Relaxed structures: Ti3TaSe8

In Ti3TaSe8, every Ta atom was replaced by V, Nb, Mo or Re. Each began in the structure of Ti3TaSe8, and the atoms and the lattice relaxed within its symmetry.

Ti3TaSe8 (P-3m1), relaxed in rev-vdW-DF2 (VASP):
{"group": "P-3m1", "cell": {"a": 3.509, "c": 24.259}, "sites": [["Se", "2d", "1/3", "2/3", 0.0679], ["Se", "2d", "1/3", "2/3", 0.316], ["Se", "2d", "1/3", "2/3", 0.564], ["Se", "2d", "1/3", "2/3", 0.812], ["Ta", "1a", 0, 0, 0], ["Ti", "1b", 0, 0, 0.5], ["Ti", "2c", 0, 0, 0.2522]]}

Ti3VSe8 (P-3m1), spin-polarized, relaxed in r2SCAN+rVV10 (VASP):
{"group": "P-3m1", "cell": {"a": 3.517, "c": 24.303}, "sites": [["Se", "2d", "1/3", "2/3", 0.0612], ["Se", "2d", "1/3", "2/3", 0.3115], ["Se", "2d", "1/3", "2/3", 0.5632], ["Se", "2d", "1/3", "2/3", 0.8148], ["Ti", "1b", 0, 0, 0.5], ["Ti", "2c", 0, 0, 0.2484], ["V", "1a", 0, 0, 0]]}

Ti3NbSe8 (P-3m1), relaxed in r2SCAN+rVV10 (VASP):
{"group": "P-3m1", "cell": {"a": 3.531, "c": 24.58}, "sites": [["Nb", "1a", 0, 0, 0], ["Se", "2d", "1/3", "2/3", 0.0662], ["Se", "2d", "1/3", "2/3", 0.3134], ["Se", "2d", "1/3", "2/3", 0.5623], ["Se", "2d", "1/3", "2/3", 0.8111], ["Ti", "1b", 0, 0, 0.5], ["Ti", "2c", 0, 0, 0.2513]]}

Ti3MoSe8 (P-3m1), unstable to distortion according to a learned potential, relaxed in r2SCAN+rVV10 (VASP):
{"group": "P-3m1", "cell": {"a": 3.494, "c": 24.552}, "sites": [["Mo", "1a", 0, 0, 0], ["Se", "2d", "1/3", "2/3", 0.0649], ["Se", "2d", "1/3", "2/3", 0.3123], ["Se", "2d", "1/3", "2/3", 0.5629], ["Se", "2d", "1/3", "2/3", 0.8136], ["Ti", "1b", 0, 0, 0.5], ["Ti", "2c", 0, 0, 0.2496]]}

Ti3ReSe8 (P-3m1), spin-polarized, unstable to distortion according to a learned potential, relaxed in r2SCAN+rVV10 (VASP):
{"group": "P-3m1", "cell": {"a": 3.524, "c": 24.232}, "sites": [["Re", "1a", 0, 0, 0], ["Se", "2d", "1/3", "2/3", 0.0622], ["Se", "2d", "1/3", "2/3", 0.3107], ["Se", "2d", "1/3", "2/3", 0.5633], ["Se", "2d", "1/3", "2/3", 0.8159], ["Ti", "1b", 0, 0, 0.5], ["Ti", "2c", 0, 0, 0.2476]]}
